Relaxed structures: Ir2AuSi2

In Ir2AuSi2, one Si atom in 18 was replaced by As or Sb. All runs used one cell of 45 atoms, in which the atoms and the lattice relaxed.

Ir2AuSi2 (I4/mmm), relaxed in PBEsol:
{"group": "I4/mmm", "cell": {"a": 3.651, "c": 11.324}, "sites": [["Au", "2a", 0, 0, 0], ["Ir", "4e", 0, 0, 0.3818], ["Si", "4d", 0, 0.5, 0.25]]}

Ir2AuSi2 (I4/mmm), relaxed in HSE06:
{"group": "I4/mmm", "cell": {"a": 3.651, "c": 11.387}, "sites": [["Au", "2a", 0, 0, 0], ["Ir", "4e", 0, 0, 0.3805], ["Si", "4d", 0, 0.5, 0.25]]}

Ir2AuSi2 (I4/mmm), relaxed in HISS:
{"group": "I4/mmm", "cell": {"a": 3.629, "c": 11.405}, "sites": [["Au", "2a", 0, 0, 0], ["Ir", "4e", 0, 0, 0.3803], ["Si", "4d", 0, 0.5, 0.25]]}

As substituting for Si in Ir2AuSi2 (I4/mmm), 1 in 18, relaxed in r2SCAN:
{"group": "I-4m2", "cell": {"a": 11.027, "c": 11.382}, "sites": [["As", "2c", 0, 0.5, 0.25], ["Au", "2a", 0, 0, 0], ["Au", "8g", 0.1658, 0.1658, 0.5], ["Au", "8i", 0, 0.3328, 0.9996], ["Ir", "4e", 0, 0, 0.3799], ["Ir", "8i", 0, 0.3312, 0.3807], ["Ir", "8i", 0, 0.3332, 0.6191], ["Ir", "16j", 0.1661, 0.1672, 0.8809], ["Si", "2d", 0, 0.5, 0.75], ["Si", "8h", 0.1656, 0.3344, 0.75], ["Si", "8h", 0.1701, 0.3299, 0.25], ["Si", "8i", 0, 0.1656, 0.2487], ["Si", "8i", 0, 0.1669, 0.7498]]}

As substituting for Si in Ir2AuSi2 (I4/mmm), 1 in 18, relaxed in PBEsol:
{"group": "I-4m2", "cell": {"a": 10.98, "c": 11.314}, "sites": [["As", "2c", 0, 0.5, 0.25], ["Au", "2a", 0, 0, 0], ["Au", "8g", 0.1659, 0.1659, 0.5], ["Au", "8i", 0, 0.3329, 0.9995], ["Ir", "4e", 0, 0, 0.3814], ["Ir", "8i", 0, 0.3312, 0.382], ["Ir", "8i", 0, 0.3332, 0.6177], ["Ir", "16j", 0.1661, 0.1672, 0.8822], ["Si", "2d", 0, 0.5, 0.75], ["Si", "8h", 0.1656, 0.3344, 0.75], ["Si", "8h", 0.17, 0.33, 0.25], ["Si", "8i", 0, 0.1656, 0.2487], ["Si", "8i", 0, 0.1669, 0.7497]]}

As substituting for Si in Ir2AuSi2 (I4/mmm), 1 in 18, relaxed in HSE06:
{"group": "I-4m2", "cell": {"a": 10.984, "c": 11.367}, "sites": [["As", "2c", 0, 0.5, 0.25], ["Au", "2a", 0, 0, 0], ["Au", "8g", 0.1658, 0.1658, 0.5], ["Au", "8i", 0, 0.3329, 0.9995], ["Ir", "4e", 0, 0, 0.3799], ["Ir", "8i", 0, 0.3315, 0.3806], ["Ir", "8i", 0, 0.3332, 0.6191], ["Ir", "16j", 0.1662, 0.1672, 0.8808], ["Si", "2d", 0, 0.5, 0.75], ["Si", "8h", 0.1656, 0.3344, 0.75], ["Si", "8h", 0.17, 0.33, 0.25], ["Si", "8i", 0, 0.1656, 0.2487], ["Si", "8i", 0, 0.167, 0.7498]]}

As substituting for Si in Ir2AuSi2 (I4/mmm), 1 in 18, relaxed in HISS:
{"group": "I-4m2", "cell": {"a": 10.916, "c": 11.387}, "sites": [["As", "2c", 0, 0.5, 0.25], ["Au", "2a", 0, 0, 0], ["Au", "8g", 0.1658, 0.1658, 0.5], ["Au", "8i", 0, 0.3329, 0.9996], ["Ir", "4e", 0, 0, 0.3796], ["Ir", "8i", 0, 0.3316, 0.3803], ["Ir", "8i", 0, 0.3333, 0.6192], ["Ir", "16j", 0.1662, 0.1672, 0.8806], ["Si", "2d", 0, 0.5, 0.75], ["Si", "8h", 0.1656, 0.3344, 0.75], ["Si", "8h", 0.1701, 0.3299, 0.25], ["Si", "8i", 0, 0.1657, 0.2486], ["Si", "8i", 0, 0.167, 0.7498]]}

Sb substituting for Si in Ir2AuSi2 (I4/mmm), 1 in 18, relaxed in r2SCAN:
{"group": "I-4m2", "cell": {"a": 11.087, "c": 11.385}, "sites": [["Au", "2a", 0, 0, 0], ["Au", "8g", 0.1658, 0.1658, 0.5], ["Au", "8i", 0, 0.334, 0.0009], ["Ir", "4e", 0, 0, 0.3786], ["Ir", "8i", 0, 0.3205, 0.3825], ["Ir", "8i", 0, 0.3331, 0.6195], ["Ir", "16j", 0.165, 0.1688, 0.8815], ["Sb", "2c", 0, 0.5, 0.25], ["Si", "2d", 0, 0.5, 0.75], ["Si", "8h", 0.1647, 0.3353, 0.75], ["Si", "8h", 0.1731, 0.3269, 0.25], ["Si", "8i", 0, 0.1632, 0.2448], ["Si", "8i", 0, 0.1676, 0.7501]]}

Sb substituting for Si in Ir2AuSi2 (I4/mmm), 1 in 18, relaxed in PBEsol:
{"group": "I-4m2", "cell": {"a": 11.037, "c": 11.318}, "sites": [["Au", "2a", 0, 0, 0], ["Au", "8g", 0.166, 0.166, 0.5], ["Au", "8i", 0, 0.3342, 0.0015], ["Ir", "4e", 0, 0, 0.3803], ["Ir", "8i", 0, 0.3203, 0.3835], ["Ir", "8i", 0, 0.3334, 0.6179], ["Ir", "16j", 0.1647, 0.1691, 0.8828], ["Sb", "2c", 0, 0.5, 0.25], ["Si", "2d", 0, 0.5, 0.75], ["Si", "8h", 0.1645, 0.3355, 0.75], ["Si", "8h", 0.1731, 0.3269, 0.25], ["Si", "8i", 0, 0.163, 0.2442], ["Si", "8i", 0, 0.1677, 0.7495]]}

Sb substituting for Si in Ir2AuSi2 (I4/mmm), 1 in 18, relaxed in HSE06:
{"group": "I-4m2", "cell": {"a": 11.043, "c": 11.368}, "sites": [["Au", "2a", 0, 0, 0], ["Au", "8g", 0.1661, 0.1661, 0.5], ["Au", "8i", 0, 0.3343, 0.0014], ["Ir", "4e", 0, 0, 0.3787], ["Ir", "8i", 0, 0.3207, 0.3822], ["Ir", "8i", 0, 0.3331, 0.6194], ["Ir", "16j", 0.165, 0.1688, 0.8815], ["Sb", "2c", 0, 0.5, 0.25], ["Si", "2d", 0, 0.5, 0.75], ["Si", "8h", 0.1646, 0.3354, 0.75], ["Si", "8h", 0.1731, 0.3269, 0.25], ["Si", "8i", 0, 0.1631, 0.2447], ["Si", "8i", 0, 0.1676, 0.75]]}

Sb substituting for Si in Ir2AuSi2 (I4/mmm), 1 in 18, relaxed in HISS:
{"group": "I-4m2", "cell": {"a": 10.973, "c": 11.394}, "sites": [["Au", "2a", 0, 0, 0], ["Au", "8g", 0.1658, 0.1658, 0.5], ["Au", "8i", 0, 0.3345, 0.0015], ["Ir", "4e", 0, 0, 0.3782], ["Ir", "8i", 0, 0.3209, 0.3821], ["Ir", "8i", 0, 0.3329, 0.6196], ["Ir", "16j", 0.1652, 0.1688, 0.8815], ["Sb", "2c", 0, 0.5, 0.25], ["Si", "2d", 0, 0.5, 0.75], ["Si", "8h", 0.1646, 0.3354, 0.75], ["Si", "8h", 0.1731, 0.3269, 0.25], ["Si", "8i", 0, 0.1633, 0.2447], ["Si", "8i", 0, 0.1676, 0.7504]]}
